Relaxed structures: InAl3N4

In InAl3N4, one Al atom in 12 (site 1 of 3) was replaced by Si, Zn or Ge. All runs used one cell of 32 atoms, in which the atoms and the lattice relaxed.

Si substituting for Al (site 1 of 3) in InAl3N4 (P3m1), 1 in 12, spin-polarized, relaxed in PBEsol:
{"group": "P3m1", "cell": {"a": 6.373, "c": 10.539}, "sites": [["Al", "1a", 0, 0, 0.2369], ["Al", "1b", "1/3", "2/3", 0.9988], ["Al", "3d", 0.0053, 0.5026, 0.761], ["Al", "3d", 0.3308, 0.1654, 0.0023], ["Al", "3d", 0.5002, 0.0005, 0.233], ["In", "1b", "1/3", "2/3", 0.4936], ["In", "3d", 0.3258, 0.1629, 0.4963], ["N", "1a", 0, 0, 0.0556], ["N", "1a", 0, 0, 0.6048], ["N", "1b", "1/3", "2/3", 0.284], ["N", "1b", "1/3", "2/3", 0.8188], ["N", "3d", 0.3168, 0.1584, 0.8194], ["N", "3d", 0.3351, 0.1676, 0.2848], ["N", "3d", 0.5001, 0.0003, 0.051], ["N", "3d", 0.5011, 0.0022, 0.5856], ["Si", "1a", 0, 0, 0.7671]]}

Zn substituting for Al (site 1 of 3) in InAl3N4 (P3m1), 1 in 12, relaxed in PBEsol:
{"group": "P3m1", "cell": {"a": 6.415, "c": 10.541}, "sites": [["Al", "1a", 0, 0, 0.234], ["Al", "1b", "1/3", "2/3", 0.9989], ["Al", "3d", 0.0005, 0.5002, 0.2339], ["Al", "3d", 0.3342, 0.1671, 0.999], ["Al", "3d", 0.5005, 0.001, 0.7653], ["In", "1b", "1/3", "2/3", 0.4962], ["In", "3d", 0.3352, 0.1676, 0.4943], ["N", "1a", 0, 0, 0.0548], ["N", "1a", 0, 0, 0.5779], ["N", "1b", "1/3", "2/3", 0.2899], ["N", "1b", "1/3", "2/3", 0.8183], ["N", "3d", 0.0016, 0.5008, 0.0554], ["N", "3d", 0.3343, 0.1671, 0.2879], ["N", "3d", 0.3482, 0.1741, 0.8213], ["N", "3d", 0.5001, 0.0002, 0.5849], ["Zn", "1a", 0, 0, 0.7645]]}

Ge substituting for Al (site 1 of 3) in InAl3N4 (P3m1), 1 in 12, relaxed in PBEsol:
{"group": "P3m1", "cell": {"a": 6.409, "c": 10.554}, "sites": [["Al", "1a", 0, 0, 0.2353], ["Al", "1b", "1/3", "2/3", 0.9996], ["Al", "3d", 0.0006, 0.5003, 0.2338], ["Al", "3d", 0.0037, 0.5019, 0.7619], ["Al", "3d", 0.3335, 0.1667, 0.0035], ["Ge", "1a", 0, 0, 0.7648], ["In", "1b", "1/3", "2/3", 0.4952], ["In", "3d", 0.3328, 0.1664, 0.4946], ["N", "1a", 0, 0, 0.0538], ["N", "1a", 0, 0, 0.5908], ["N", "1b", "1/3", "2/3", 0.2856], ["N", "1b", "1/3", "2/3", 0.8193], ["N", "3d", 0.0006, 0.5003, 0.0528], ["N", "3d", 0.3325, 0.1663, 0.8212], ["N", "3d", 0.3343, 0.1671, 0.2846], ["N", "3d", 0.5005, 0.001, 0.5862]]}
